Relaxed structures: ZrPt5Zn4

Films of ZrPt5Zn4 with (110) faces were cut to different thicknesses. Each has the bulk's composition, and bare surfaces. The in-plane lattice was held at the bulk's, and all atoms relaxed.

The (110) surface of ZrPt5Zn4 (P4/mmm), 4.1 Å film, relaxed in r2SCAN:
20
Lattice="17.5857 0 0 0 4.1114 0 0 0 15.0405" pbc="T T F"
Zn 3.54 2.056 6.223
Zn 14.046 2.056 6.223
Zr 0 2.056 6.283
Zn 6.944 2.056 6.52
Zn 10.642 2.056 6.52
Pt 1.826 0 6.585
Pt 5.075 0 6.63
Pt 12.511 0 6.63
Pt 15.759 0 6.585
Pt 8.793 0 6.682
Pt 5.075 2.056 8.411
Pt 8.793 2.056 8.359
Pt 12.511 2.056 8.411
Zn 6.944 0 8.521
Zn 10.642 0 8.521
Pt 1.826 2.056 8.456
Pt 15.759 2.056 8.456
Zr 0 0 8.757
Zn 3.54 0 8.818
Zn 14.046 0 8.818

The (110) surface of ZrPt5Zn4 (P4/mmm), 4.1 Å film, relaxed in PBEsol:
20
Lattice="17.5654 0 0 0 4.0809 0 0 0 15.0405" pbc="T T F"
Zn 3.523 2.04 6.237
Zn 14.042 2.04 6.237
Zr 0 2.04 6.29
Zn 6.94 2.04 6.516
Zn 10.626 2.04 6.516
Pt 1.821 0 6.596
Pt 5.076 0 6.64
Pt 12.49 0 6.64
Pt 15.744 0 6.596
Pt 8.783 0 6.682
Pt 1.821 2.04 8.444
Pt 5.076 2.04 8.401
Pt 8.783 2.04 8.359
Pt 12.49 2.04 8.401
Pt 15.744 2.04 8.444
Zn 6.94 0 8.525
Zn 10.626 0 8.525
Zr 0 0 8.75
Zn 3.523 0 8.804
Zn 14.042 0 8.804

The (110) surface of ZrPt5Zn4 (P4/mmm), 6.1 Å film, relaxed in r2SCAN:
30
Lattice="17.5857 0 0 0 4.1114 0 0 0 17.081" pbc="T T F"
Zr 0 2.056 6.061
Zn 3.561 2.056 6.338
Zn 14.025 2.056 6.338
Pt 1.817 0 6.479
Pt 15.769 0 6.479
Zn 7.009 2.056 6.518
Zn 10.577 2.056 6.518
Pt 5.247 0 6.661
Pt 8.793 0 6.699
Pt 12.338 0 6.661
Zr 0 0 8.541
Zn 3.495 0 8.541
Zn 7.001 0 8.541
Zn 10.585 0 8.541
Zn 14.091 0 8.541
Pt 1.766 2.056 8.541
Pt 5.155 2.056 8.541
Pt 8.793 2.056 8.541
Pt 12.431 2.056 8.541
Pt 15.819 2.056 8.541
Pt 5.247 0 10.42
Pt 8.793 0 10.382
Pt 12.338 0 10.42
Pt 1.817 0 10.602
Pt 15.769 0 10.602
Zn 7.009 2.056 10.563
Zn 10.577 2.056 10.563
Zn 3.561 2.056 10.743
Zn 14.025 2.056 10.743
Zr 0 2.056 11.02

The (110) surface of ZrPt5Zn4 (P4/mmm), 6.1 Å film, relaxed in PBEsol:
30
Lattice="17.5654 0 0 0 4.0809 0 0 0 17.081" pbc="T T F"
Zr 0 2.04 6.096
Zn 3.557 2.04 6.348
Zn 14.008 2.04 6.348
Pt 1.822 0 6.503
Pt 15.744 0 6.503
Zn 7.003 2.04 6.523
Zn 10.563 2.04 6.523
Pt 5.239 0 6.67
Pt 8.783 0 6.707
Pt 12.326 0 6.67
Zr 0 0 8.541
Zn 3.493 0 8.541
Zn 6.993 0 8.541
Zn 10.573 0 8.541
Zn 14.072 0 8.541
Pt 1.761 2.04 8.541
Pt 5.159 2.04 8.541
Pt 8.783 2.04 8.541
Pt 12.407 2.04 8.541
Pt 15.805 2.04 8.541
Pt 5.239 0 10.411
Pt 8.783 0 10.374
Pt 12.326 0 10.411
Pt 1.822 0 10.578
Pt 15.744 0 10.578
Zn 7.003 2.04 10.558
Zn 10.563 2.04 10.558
Zn 3.557 2.04 10.733
Zn 14.008 2.04 10.733
Zr 0 2.04 10.985

The (110) surface of ZrPt5Zn4 (P4/mmm), 8.2 Å film, relaxed in r2SCAN:
40
Lattice="17.5857 0 0 0 4.1114 0 0 0 19.1216" pbc="T T F"
Zr 0 2.056 5.923
Zn 3.605 2.056 6.306
Zn 13.981 2.056 6.306
Pt 1.844 0 6.415
Pt 15.742 0 6.415
Zn 7.027 2.056 6.519
Zn 10.559 2.056 6.519
Pt 5.252 0 6.662
Pt 8.793 0 6.706
Pt 12.334 0 6.662
Zr 0 0 8.347
Zn 3.533 0 8.549
Zn 14.053 0 8.549
Pt 1.819 2.056 8.506
Pt 15.766 2.056 8.506
Zn 7.015 0 8.579
Zn 10.57 0 8.579
Pt 5.245 2.056 8.56
Pt 8.793 2.056 8.579
Pt 12.341 2.056 8.56
Pt 8.793 0 10.542
Zn 7.015 2.056 10.542
Zn 10.57 2.056 10.542
Pt 1.819 0 10.615
Pt 5.245 0 10.561
Pt 12.341 0 10.561
Pt 15.766 0 10.615
Zn 3.533 2.056 10.572
Zn 14.053 2.056 10.572
Zr 0 2.056 10.775
Pt 8.793 2.056 12.415
Pt 5.252 2.056 12.46
Pt 12.334 2.056 12.46
Zn 7.027 0 12.603
Zn 10.559 0 12.603
Pt 1.844 2.056 12.707
Pt 15.742 2.056 12.707
Zn 3.605 0 12.815
Zn 13.981 0 12.815
Zr 0 0 13.199

The (110) surface of ZrPt5Zn4 (P4/mmm), 8.2 Å film, relaxed in PBEsol:
40
Lattice="17.5654 0 0 0 4.0809 0 0 0 19.1216" pbc="T T F"
Zr 0 2.04 6.001
Zn 3.605 2.04 6.323
Zn 13.961 2.04 6.323
Pt 1.861 0 6.466
Pt 15.704 0 6.466
Zn 7.026 2.04 6.518
Zn 10.54 2.04 6.518
Pt 5.26 0 6.674
Pt 8.783 0 6.713
Pt 12.306 0 6.674
Zr 0 0 8.378
Pt 1.829 2.04 8.514
Pt 15.737 2.04 8.514
Zn 3.545 0 8.56
Zn 7.014 0 8.586
Zn 10.552 0 8.586
Zn 14.02 0 8.56
Pt 5.249 2.04 8.562
Pt 8.783 2.04 8.581
Pt 12.316 2.04 8.562
Pt 8.783 0 10.541
Zn 7.014 2.04 10.535
Zn 10.552 2.04 10.535
Pt 1.829 0 10.608
Pt 5.249 0 10.559
Pt 12.316 0 10.559
Pt 15.737 0 10.608
Zn 3.545 2.04 10.562
Zn 14.02 2.04 10.562
Zr 0 2.04 10.743
Pt 5.26 2.04 12.448
Pt 8.783 2.04 12.408
Pt 12.306 2.04 12.448
Zn 7.026 0 12.604
Zn 10.54 0 12.604
Pt 1.861 2.04 12.655
Pt 15.704 2.04 12.655
Zn 3.605 0 12.799
Zn 13.961 0 12.799
Zr 0 0 13.12
